Computed properties of K2LiFeF6 (P-3m1)

K2LiFeF6 was built from Rb2LiFeF6 (P-3m1; itself made from CsNiF3 by substitution) by replacing Rb by K.

How was it computed?
Quantum ESPRESSO relaxed the cell in PBE, with GBRV 1.5 ultrasoft PBE pseudopotentials, cutoffs of 45 Ry for the orbitals and 360 Ry for the density, and Gaussian smearing of 0.02 eV. That geometry also served for the hybrid HSEsol (VASP). A copy was also relaxed with local-orbital PBE+U (SIESTA; U = 4.5 eV on Fe 3d).

Computing times, on virtual CPUs of a shared server
Method | k-points | One run
PBE (Quantum ESPRESSO) | 5×5×5 | 3 min on 2 CPUs
PBE+U (SIESTA) | 5×5×5 | not given
r2SCAN (VASP) | 5×5×5 | not given
HSEsol (VASP) | 3×3×3 | not given
One run is the wall time to compute the 10-atom cell from scratch, at fixed geometry with those k-points, plus any analysis of its bands, orbitals and charges, which differs between methods.

The spins were started parallel, and another order may lie lower.

Where are the atoms?
The crystal is trigonal (P-3m1). Its primitive cell in extended XYZ format, in Å:
10
Lattice="5.8381 0 0 -2.919 5.0559 0 0 0 5.0727" pbc="T T T"
Li 0 0 0
F 1.59 4.288 1.319
F 2.919 3.521 3.754
F 0 1.535 1.319
F 4.509 0.768 3.754
F 1.33 0.768 3.754
F -1.59 4.288 1.319
Fe 0 0 2.536
K 0 3.371 3.962
K 2.919 1.685 1.11

What does the calculation predict?
Band gap (eV): PBE gives 1.57, HSEsol gives 4.86, PBE+U gives 3.51
Formation energy (eV/atom): PBE gives −2.621
Spin moment per atom (μB): PBE gives 0.50, HSEsol gives 0.50, PBE+U gives 0.50
Volume per atom (Å³): PBE gives 14.97, PBE+U gives 14.98

In PBE the valence edge is mainly F p and Fe d; the conduction edge is mainly Fe d. In VASP, PBE gives a band gap of 1.41 eV.

What is known of its stability?
At 0 K, PBE finds it unstable, with imaginary vibration at the zone centre (down to 30i cm⁻¹).